Relaxed structures: In2PAs

Biaxial strain was applied to In2PAs in the (001) plane. Positive strain is tensile. The atoms and the rest of the lattice relaxed, so that the only stress is the imposed one.

In2PAs (P-4m2), -1% biaxial strain in the (001) plane, relaxed in LDA (Quantum ESPRESSO):
{"group": "P-4m2", "cell": {"a": 4.149, "c": 11.952}, "sites": [["As", "2g", 0, 0.5, 0.3708], ["In", "1a", 0, 0, 0], ["In", "1d", 0, 0, 0.5], ["In", "2f", 0.5, 0.5, 0.2416], ["P", "2g", 0, 0.5, 0.8792]]}

In2PAs (P-4m2), +1% biaxial strain in the (001) plane, relaxed in LDA (Quantum ESPRESSO):
{"group": "P-4m2", "cell": {"a": 4.232, "c": 11.688}, "sites": [["As", "2g", 0, 0.5, 0.3707], ["In", "1a", 0, 0, 0], ["In", "1d", 0, 0, 0.5], ["In", "2f", 0.5, 0.5, 0.2414], ["P", "2g", 0, 0.5, 0.8794]]}

In2PAs (P-4m2), +2% biaxial strain in the (001) plane, relaxed in LDA (Quantum ESPRESSO):
{"group": "P-4m2", "cell": {"a": 4.274, "c": 11.553}, "sites": [["As", "2g", 0, 0.5, 0.3706], ["In", "1a", 0, 0, 0], ["In", "1d", 0, 0, 0.5], ["In", "2f", 0.5, 0.5, 0.2412], ["P", "2g", 0, 0.5, 0.8794]]}

In2PAs (P-4m2), +2% biaxial strain in the (001) plane, other dimensions held, relaxed in LDA (Quantum ESPRESSO):
{"group": "P-4m2", "cell": {"a": 4.274, "c": 11.819}, "sites": [["As", "2g", 0, 0.5, 0.3707], ["In", "1a", 0, 0, 0], ["In", "1d", 0, 0, 0.5], ["In", "2f", 0.5, 0.5, 0.2415], ["P", "2g", 0, 0.5, 0.8793]]}
